Orthorhombic Ni2CoAl5 from first principles

Ni2CoAl5 was derived from Ni2AgAl5 (Imm2; itself made from Al by substitution) by replacing Ag by Co.

Structure relaxed by r2SCAN in our DFT code. Relaxed separately: the hybrid HSE06 (our DFT code), the machine-learned potential SevenNet-l3i5 and BEEF-vdW (VASP).

Computing times, on virtual CPUs of a shared AMD EPYC server
Method | k-points | One run
r2SCAN (our DFT code) | 9×9×9 | 1.8 min on 1 CPU
r2SCAN (VASP) | 9×9×9 | not given
BEEF-vdW (VASP) | 9×9×9 | not given
r2SCAN (our DFT code, second run) | 9×9×9 | 65 s on 1 CPU
HSE06 (our DFT code) | 7×7×7 | 2.5 min on 4 CPUs
SevenNet-l3i5 | n/a | under 1 s on 1 CPU
One run is the wall time to compute the 8-atom cell from scratch, at fixed geometry with those k-points, plus any analysis of its bands, orbitals and charges, which differs between methods.

The properties listed below are for a state with no moment on Co or Ni. HSE06 tends to make a metal's bands too wide and its moments too large, so a GGA is often nearer to measurement. BEEF-vdW is a GGA with nonlocal correlation for dispersion forces, fitted with surface chemistry in mind. The density of states is a broadened average over interpolated bands, and can be 20% or more from the value at the Fermi level itself.

data_Ni2CoAl5
_symmetry_space_group_name_H-M 'Imm2'
_symmetry_Int_Tables_number 44
_cell_length_a 3.553
_cell_length_b 3.676
_cell_length_c 15.444
_cell_angle_alpha 90
_cell_angle_beta 90
_cell_angle_gamma 90
loop_
_atom_site_label
_atom_site_fract_x
_atom_site_fract_y
_atom_site_fract_z
Al1 0 0 0.9974
Al2 0.5 0 0.1197
Al3 0 0 0.7516
Al4 0.5 0 0.3819
Al5 0 0 0.2515
Ni1 0 0 0.5006
Ni2 0 0.5 0.1288
Co1 0 0.5 0.3686

Property | Method and value
Formation energy (eV/atom) | r2SCAN gives −0.352, HSE06 gives −0.331, SevenNet-l3i5 gives −0.404, BEEF-vdW gives −0.380
Volume per atom (Å³) | r2SCAN gives 12.61, HSE06 gives 12.62, SevenNet-l3i5 gives 12.92, BEEF-vdW gives 13.03
Bulk modulus (GPa) | SevenNet-l3i5 gives 150
Density of states at E_F (states/eV per atom) | r2SCAN gives 0.33, HSE06 gives 0.22, BEEF-vdW gives 0.37

It has no band gap in r2SCAN. It has none in HSE06 either.

At 0 K, SevenNet-l3i5 finds no imaginary vibration in a supercell of 32 atoms.